Relaxed structures: AgCuAl

In AgCuAl, every Al atom was replaced by Ga or Sn. Each began in the structure of AgCuAl, and the atoms and the lattice relaxed within its symmetry.

AgCuAl (Cc), relaxed in r2SCAN:
{"group": "Cc", "cell": {"a": 8.081, "b": 4.798, "c": 5.358, "beta": 123.52}, "sites": [["Ag", "4a", 0.1663, 0.0985, 0.7465], ["Al", "4a", 0.329, 0.401, 0.254], ["Cu", "4a", 0.0047, 0.4107, 0.2495]]}

AgCuGa (Cc), relaxed in r2SCAN:
{"group": "Cc", "cell": {"a": 8.156, "b": 4.853, "c": 5.324, "beta": 123.05}, "sites": [["Ag", "4a", 0.1666, 0.097, 0.7401], ["Cu", "4a", 0.0055, 0.4202, 0.2507], ["Ga", "4a", 0.3279, 0.3982, 0.2592]]}

AgCuSn (Cc), held on the lattice of AgCuAl, relaxed in PBEsol:
{"group": "Cc", "cell": {"a": 8.041, "b": 4.773, "c": 5.338, "beta": 123.65}, "sites": [["Ag", "4a", 0.1687, 0.1011, 0.7364], ["Cu", "4a", 0.0006, 0.4172, 0.2539], ["Sn", "4a", 0.3307, 0.3918, 0.2597]]}

AgCuSn (Cc), held on the lattice of AgCuAl, relaxed in r2SCAN:
{"group": "Cc", "cell": {"a": 8.081, "b": 4.798, "c": 5.358, "beta": 123.52}, "sites": [["Ag", "4a", 0.1688, 0.1005, 0.7362], ["Cu", "4a", 0.0007, 0.4181, 0.254], ["Sn", "4a", 0.3305, 0.3927, 0.2599]]}
